Orthorhombic Ta2NbW5 from first principles

Ta2NbW5 was derived from Ta2NbW5 (I4/mmm) by rearranging the Nb and Ta atoms into a pattern of space group Amm2.

How was it computed?
Our DFT code relaxed the cell in r2SCAN, with our DFT code's soft PAW datasets, plane waves to 500 eV, Gaussian smearing of 0.1 eV. That geometry also served for the hybrid HSE06 (our DFT code). A copy was also relaxed with PBEsol (our DFT code).

Computing times, on virtual CPUs of a shared AMD EPYC server
Method | k-points | One run
r2SCAN (our DFT code) | 5×5×5 | 3.4 min on 1 CPU
r2SCAN (VASP) | 5×5×5 | not given
PBEsol (our DFT code) | 5×5×5 | 1.9 min on 1 CPU
HSE06 (our DFT code) | 5×5×5 | 4.6 min on 8 CPUs
HSE12s+SOC (our DFT code) | 5×5×5 | 9.3 min on 16 CPUs
One run is the wall time to compute the 16-atom cell from scratch, at fixed geometry with those k-points, plus any analysis of its bands, orbitals and charges, which differs between methods.

HSE06 tends to make a metal's bands too wide and its moments too large, so a GGA is often nearer to measurement. The density of states is a broadened average over interpolated bands, and can be 20% or more from the value at the Fermi level itself. The k-mesh alone can make changes of about 3% in the density of states, so its trend here is hardly resolved.

Where are the atoms?
The crystal is orthorhombic, Amm2 (No. 38), with a = 6.418 Å, b = 6.415 Å, c = 12.851 Å. Its sites are Nb 2a (0, 0, 0.0000), 2b (1/2, 0, 0.2507); Ta 2b (1/2, 0, 0.5004), 2a (0, 0, 0.7502), 2a (0, 0, 0.2499), 2b (1/2, 0, 0.7493); W 2b (1/2, 0, 0.9995), 2a (0, 0, 0.5001), 8f (0.250, 0.250, 0.3765), 8f (0.250, 0.250, 0.1235).

What is known of its stability?
At 0 K, PBEsol finds no imaginary vibration at the zone centre. In r2SCAN another ordering, of space group Fmmm, lies 4 meV/atom lower.

What does the calculation predict?
Property | r2SCAN | HSE06 | PBEsol
Formation energy (eV/atom) | −0.086 | n/a | −0.092
Volume per atom (Å³) | 16.53 | n/a | 16.26
Bulk modulus (GPa) | n/a | n/a | 277
Density of states within 0.4 eV of E_F (states/eV per atom) | 0.53 | 0.47 | 0.52

It has no band gap in r2SCAN. It has none in HSE06 or HSE12s+SOC either.